Relaxed structures: PtNiGeSi

Films of PtNiGeSi with (100) faces were cut to different thicknesses. Each has the bulk's composition, and bare surfaces. Indices refer to the conventional cell of the ordered crystal (Pmn21). The in-plane lattice was held at the bulk's, and all atoms relaxed.

The (100) surface of PtNiGeSi (Pmn21), 3.5 Å film, relaxed in PBEsol (GPAW):
8
Lattice="5.436 0 0 0 5.8863 0 0 0 14.7683" pbc="T T F"
Ge 0 0 5.917
Si 2.718 2.943 6.206
Pt 1.334 1.472 7.384
Ni 4.075 1.472 7.384
Ni 1.361 4.415 7.384
Pt 4.102 4.415 7.385
Si 2.718 0 8.562
Ge 0 2.943 8.852

The (100) surface of PtNiGeSi (Pmn21), 5.3 Å film, relaxed in PBEsol (GPAW):
12
Lattice="5.436 0 0 0 5.8863 0 0 0 16.5366" pbc="T T F"
Ge 5.066 0.468 6.502
Si 2.288 2.616 6.618
Pt 4.102 4.067 6.57
Ni 1.425 4.717 6.807
Pt 1.4 1.09 8.268
Ni 4.01 1.735 8.268
Ge 0.28 3.369 8.268
Si 3.128 5.387 8.268
Ni 1.425 4.717 9.729
Si 2.288 2.616 9.919
Ge 5.066 0.468 10.035
Pt 4.102 4.067 9.967
